Relaxed structures: Ge3N4

In Ge3N4, one Ge atom in 12 was replaced by Al, Si or Ga. All runs used one cell of 28 atoms, in which the atoms and the lattice relaxed.

Ge3N4 (P63/m), relaxed in PBE (VASP):
{"group": "P6_3/m", "cell": {"a": 8.122, "c": 3.111}, "sites": [["Ge", "6h", 0.171, 0.4063, 0.25], ["N", "2c", "1/3", "2/3", 0.25], ["N", "6h", 0.0275, 0.3304, 0.75]]}

Al substituting for Ge in Ge3N4 (P63/m), 1 in 12, spin-polarized, relaxed in PBE (VASP):
28
Lattice="0 0 6.2075 8.1583 0.0067 0 4.0849 7.044 0" pbc="T T T"
N 2.584 0.205 0.779
N 6.695 2.136 0.774
Ge 8.388 2.833 0.767
N 2.966 4.714 0.772
N 8.158 4.693 0.766
Ge 6.434 5.399 0.778
Ge 9.633 5.847 0.79
Ge 2.609 1.233 2.328
Al 5.818 1.639 2.328
N 9.267 2.344 2.328
N 4.08 2.351 2.328
Ge 3.821 4.179 2.328
N 5.536 4.93 2.328
N 9.655 6.836 2.328
N 2.584 0.205 3.877
N 6.695 2.136 3.882
Ge 8.388 2.833 3.889
N 2.966 4.714 3.883
N 8.158 4.693 3.89
Ge 6.434 5.399 3.878
Ge 9.633 5.847 3.866
Ge 2.621 1.212 5.432
Ge 5.858 1.652 5.432
N 4.102 2.346 5.432
N 9.314 2.361 5.432
Ge 3.827 4.192 5.432
N 5.538 4.935 5.432
N 9.643 6.843 5.432

Si substituting for Ge in Ge3N4 (P63/m), 1 in 12, relaxed in PBE (VASP):
28
Lattice="0 0 6.1902 8.0828 -0.0088 0 4.0338 6.9942 0" pbc="T T T"
N 2.578 0.191 0.772
N 6.585 2.101 0.847
Ge 8.316 2.819 0.791
N 2.918 4.676 0.785
N 8.083 4.657 0.782
Ge 6.372 5.346 0.776
Ge 9.532 5.81 0.786
Ge 2.627 1.194 2.321
Si 5.74 1.627 2.321
N 4.121 2.293 2.321
N 9.223 2.307 2.321
Ge 3.794 4.123 2.321
N 5.474 4.9 2.321
N 9.581 6.868 2.321
N 6.585 2.101 3.795
N 2.578 0.191 3.871
Ge 8.316 2.819 3.852
N 2.918 4.676 3.857
N 8.083 4.657 3.861
Ge 6.372 5.346 3.867
Ge 9.532 5.81 3.857
Ge 2.573 1.198 5.416
Ge 5.737 1.656 5.416
N 4.02 2.341 5.416
N 9.135 2.26 5.416
Ge 3.768 4.165 5.416
N 5.49 4.861 5.416
N 9.586 6.803 5.416

Ga substituting for Ge in Ge3N4 (P63/m), 1 in 12, spin-polarized, relaxed in PBE (VASP):
28
Lattice="0 0 6.2219 8.1753 0.0148 0 4.1005 7.066 0" pbc="T T T"
N 6.733 2.157 0.74
N 2.587 0.208 0.78
Ge 8.421 2.855 0.763
N 2.98 4.733 0.769
N 8.177 4.711 0.762
Ge 6.452 5.419 0.778
Ge 9.653 5.86 0.785
Ge 2.602 1.234 2.333
Ga 5.843 1.653 2.333
N 4.053 2.378 2.333
N 9.278 2.354 2.333
Ge 3.829 4.211 2.333
N 5.552 4.951 2.333
N 9.658 6.824 2.333
N 2.587 0.208 3.886
N 6.733 2.157 3.926
Ge 8.421 2.855 3.904
N 2.98 4.733 3.898
N 8.177 4.711 3.904
Ge 6.452 5.419 3.888
Ge 9.653 5.86 3.882
Ge 2.636 1.216 5.444
Ge 5.871 1.65 5.444
N 4.12 2.353 5.444
N 9.358 2.391 5.444
Ge 3.845 4.202 5.444
N 5.551 4.962 5.444
N 9.658 6.866 5.444
